Computed properties of Ag2InAsTe4 (I-4)

The starting structure is a calculated one from the Alexandria database (agm004786834).

How was it computed?
Structure relaxed by HSE06 in the program VASP. Relaxed separately: r2SCAN (VASP) and the machine-learned potential SevenNet-0+D3(BJ).

Computing times, on virtual CPUs of a shared Intel Xeon server
Method | k-points | One run
HSE06 (VASP) | 3×3×3 | 6.7 min on 8 CPUs
r2SCAN (VASP) | 5×5×5 | 3.9 min on 2 CPUs
MS2 (VASP) | 5×5×5 | 6 min on 1 CPU
mTASK (VASP) | 5×5×5 | 26 min on 1 CPU
PBE0 (VASP) | 3×3×3 | 4.3 min on 8 CPUs
SevenNet-0+D3(BJ) | n/a | under 1 s on 1 CPU
One run is the wall time to compute the 8-atom cell from scratch, at fixed geometry with those k-points, plus any analysis of its bands, orbitals and charges, which differs between methods. Semilocal runs correct the energies, forces and stresses of HSE06 (VASP) for a coarse k-mesh, and a single run's time leaves them out.

Spin-orbit coupling is left out of the properties listed below, though the crystal holds Te. The HSE06 k-mesh is coarse, which can put its gap about 0.05 eV off.

Where are the atoms?
The crystal is tetragonal (I-4). Its primitive cell in JSON:
{"lattice_angstrom": [[-3.2636, 3.2636, 6.394], [3.2636, -3.2636, 6.394], [3.2636, 3.2636, -6.394]], "species": ["As", "Ag", "Ag", "In", "Te", "Te", "Te", "Te"], "fractional": [[0.75, 0.25, 0.5], [0.0, 0.0, 0.0], [0.25, 0.75, 0.5], [0.5, 0.5, 0.0], [0.8752, 0.3748, 0.9987], [0.6252, 0.6238, 0.5004], [0.3762, 0.8766, 0.0013], [0.1234, 0.1248, 0.4996]]}

What does the calculation predict?
Band gap (eV): HSE06 gives 1.03, r2SCAN gives 0.71
Formation energy (eV/atom): HSE06 gives −0.155, r2SCAN gives −0.122, SevenNet-0+D3(BJ) gives −0.039
Volume per atom (Å³): HSE06 gives 34.05, r2SCAN gives 33.95, SevenNet-0+D3(BJ) gives 32.49
Harmonic-mean electron mass (m_e): r2SCAN gives 0.301

In HSE06 the gap is indirect. PBE0 typically makes a semiconductor's gap 0.5 eV too wide. The hybrid PBE0 in the program VASP disagrees on the band gap, giving 1.64 eV. Local-orbital LDA in the program PySCF disagrees on the band gap, giving 0.44 eV.

What is known of its stability?
At 0 K, SevenNet-0+D3(BJ) finds a vibration that is very soft or unstable.